Relaxed structures: ScIrNiIn

One point defect at a time was put into ScIrNiIn: Ni-on-Sc antisite; Ni vacancy; Sc-on-Ir antisite. The perfect cell has 32 atoms. Its lattice was held, and the atoms relaxed.

ScIrNiIn (F-43m), relaxed in PBEsol (Quantum ESPRESSO):
{"group": "F-43m", "cell": {"a": 6.308}, "sites": [["In", "4b", 0, 0, 0.5], ["Ir", "4c", 0.25, 0.25, 0.25], ["Ni", "4d", 0.25, 0.25, 0.75], ["Sc", "4a", 0, 0, 0]]}

A neutral Ni-on-Sc antisite in ScIrNiIn (F-43m), 32-atom cell, relaxed in r2SCAN (VASP):
{"group": "F-43m", "cell": {"a": 12.724}, "sites": [["In", "4c", 0.25, 0.25, 0.25], ["In", "4d", 0.25, 0.25, 0.75], ["In", "24f", 0, 0, 0.2495], ["Ir", "16e", 0.1202, 0.1202, 0.8798], ["Ir", "16e", 0.1244, 0.1244, 0.3756], ["Ni", "4a", 0, 0, 0], ["Ni", "16e", 0.1183, 0.1183, 0.1183], ["Ni", "16e", 0.1236, 0.1236, 0.6236], ["Sc", "4b", 0, 0, 0.5], ["Sc", "24g", 0.0015, 0.25, 0.75]]}

A neutral Ni-on-Sc antisite in ScIrNiIn (F-43m), 32-atom cell, relaxed in PBEsol (Quantum ESPRESSO):
{"group": "F-43m", "cell": {"a": 12.616}, "sites": [["In", "4c", 0.25, 0.25, 0.25], ["In", "4d", 0.25, 0.25, 0.75], ["In", "24f", 0, 0, 0.2497], ["Ir", "16e", 0.1201, 0.1201, 0.8799], ["Ir", "16e", 0.1244, 0.1244, 0.3756], ["Ni", "4a", 0, 0, 0], ["Ni", "16e", 0.1186, 0.1186, 0.1186], ["Ni", "16e", 0.1238, 0.1238, 0.6238], ["Sc", "4b", 0, 0, 0.5], ["Sc", "24g", 0.0015, 0.25, 0.75]]}

A neutral Ni vacancy in ScIrNiIn (F-43m), 32-atom cell, relaxed in r2SCAN (VASP):
{"group": "F-43m", "cell": {"a": 12.724}, "sites": [["In", "16e", 0.1242, 0.1242, 0.3758], ["In", "16e", 0.1266, 0.1266, 0.8734], ["Ir", "4a", 0, 0, 0], ["Ir", "4b", 0, 0, 0.5], ["Ir", "24g", 0.0028, 0.25, 0.25], ["Ni", "4c", 0.25, 0.25, 0.25], ["Ni", "24f", 0, 0, 0.2504], ["Sc", "16e", 0.1244, 0.1244, 0.1244], ["Sc", "16e", 0.1285, 0.1285, 0.6285]]}

A neutral Ni vacancy in ScIrNiIn (F-43m), 32-atom cell, relaxed in PBEsol (Quantum ESPRESSO):
{"group": "F-43m", "cell": {"a": 12.616}, "sites": [["In", "16e", 0.1241, 0.1241, 0.3759], ["In", "16e", 0.1266, 0.1266, 0.8734], ["Ir", "4a", 0, 0, 0], ["Ir", "4b", 0, 0, 0.5], ["Ir", "24g", 0.0029, 0.25, 0.25], ["Ni", "4c", 0.25, 0.25, 0.25], ["Ni", "24f", 0, 0, 0.2504], ["Sc", "16e", 0.1244, 0.1244, 0.1244], ["Sc", "16e", 0.1284, 0.1284, 0.6284]]}

A neutral Sc-on-Ir antisite in ScIrNiIn (F-43m), 32-atom cell, relaxed in r2SCAN (VASP):
{"group": "F-43m", "cell": {"a": 12.724}, "sites": [["In", "16e", 0.1232, 0.1232, 0.3768], ["In", "16e", 0.1287, 0.1287, 0.8713], ["Ir", "4b", 0, 0, 0.5], ["Ir", "24g", 0.0006, 0.25, 0.25], ["Ni", "4c", 0.25, 0.25, 0.25], ["Ni", "4d", 0.25, 0.25, 0.75], ["Ni", "24f", 0, 0, 0.2428], ["Sc", "4a", 0, 0, 0], ["Sc", "16e", 0.1244, 0.1244, 0.6244], ["Sc", "16e", 0.1314, 0.1314, 0.1314]]}

A neutral Sc-on-Ir antisite in ScIrNiIn (F-43m), 32-atom cell, relaxed in PBEsol (Quantum ESPRESSO):
{"group": "F-43m", "cell": {"a": 12.616}, "sites": [["In", "16e", 0.1233, 0.1233, 0.3767], ["In", "16e", 0.1284, 0.1284, 0.8716], ["Ir", "4b", 0, 0, 0.5], ["Ir", "24g", 0.0006, 0.25, 0.25], ["Ni", "4c", 0.25, 0.25, 0.25], ["Ni", "4d", 0.25, 0.25, 0.75], ["Ni", "24f", 0, 0, 0.2437], ["Sc", "4a", 0, 0, 0], ["Sc", "16e", 0.1244, 0.1244, 0.6244], ["Sc", "16e", 0.1312, 0.1312, 0.1312]]}
